Computed properties of LiReCl6 (C2/m)

LiReCl6 was derived from LiTcCl6 (C2/m) by replacing Tc by Re.

rVV10: plane-wave DFT (our DFT code), gave the structure
BEEF-vdW: plane-wave DFT (VASP), relaxed for itself

Computing times, on virtual CPUs of a shared Intel Xeon server
Method | k-points | One run
rVV10 (our DFT code) | 8×8×7 | 5.7 min on 2 CPUs
BEEF-vdW (VASP) | 8×8×7 | not given
r2SCAN+rVV10 (our DFT code) | 8×8×7 | 2.9 min on 2 CPUs
HISS (our DFT code) | 4×4×4 | 6.6 min on 2 CPUs
HSE06 (our DFT code) | 8×8×7 | 7.2 min on 16 CPUs
One run is the wall time to compute the 8-atom cell from scratch, at fixed geometry with those k-points, plus any analysis of its bands, orbitals and charges, which differs between methods.

rVV10 often misses the gap of magnetic compounds like this one. BEEF-vdW is a GGA with nonlocal correlation for dispersion forces, fitted with surface chemistry in mind. The density of states is a broadened average over interpolated bands, and can be 20% or more from the value at the Fermi level itself. Bulk LiReCl6 was computed with parallel spins. At its relaxed geometry under rVV10, the lower of two antiparallel starts ends about 30 meV per magnetic atom higher, and no other order was tried. The geometry comes from the rVV10 functional, which tends to make lattice constants too large, by up to about 3%.

Property | rVV10 | BEEF-vdW
Formation energy (eV/atom) | −1.103 | −1.005
Spin moment per atom (μB) | 0.25 | 0.25
Volume per atom (Å³) | 23.03 | 26.46
Bulk modulus (GPa) | 19 | n/a
Density of states at E_F (states/eV per atom) | 0.51 | 0.57
Shear modulus (GPa) | 10 | n/a
Highest phonon at Γ (cm⁻¹) | 359 | n/a

It has no band gap in rVV10, and the states at the Fermi level are mainly Re d and Cl p. Local-orbital LDA in the program SIESTA disagrees on the volume per atom, giving 20.52 Å³.

At 0 K, rVV10 finds no imaginary vibration at the zone centre, though r2SCAN+rVV10 in our DFT code finds a vibration that is very soft or unstable.

Monoclinic, C2/m (No. 12), with a = 6.174 Å, b = 10.490 Å, c = 6.083 Å, β = 110.7°
Li 2a (0, 0, 0)
Cl 4i (0.268, 0, 0.728), 8j (0.264, 0.1585, 0.255)
Re 2d (0, 1/2, 1/2)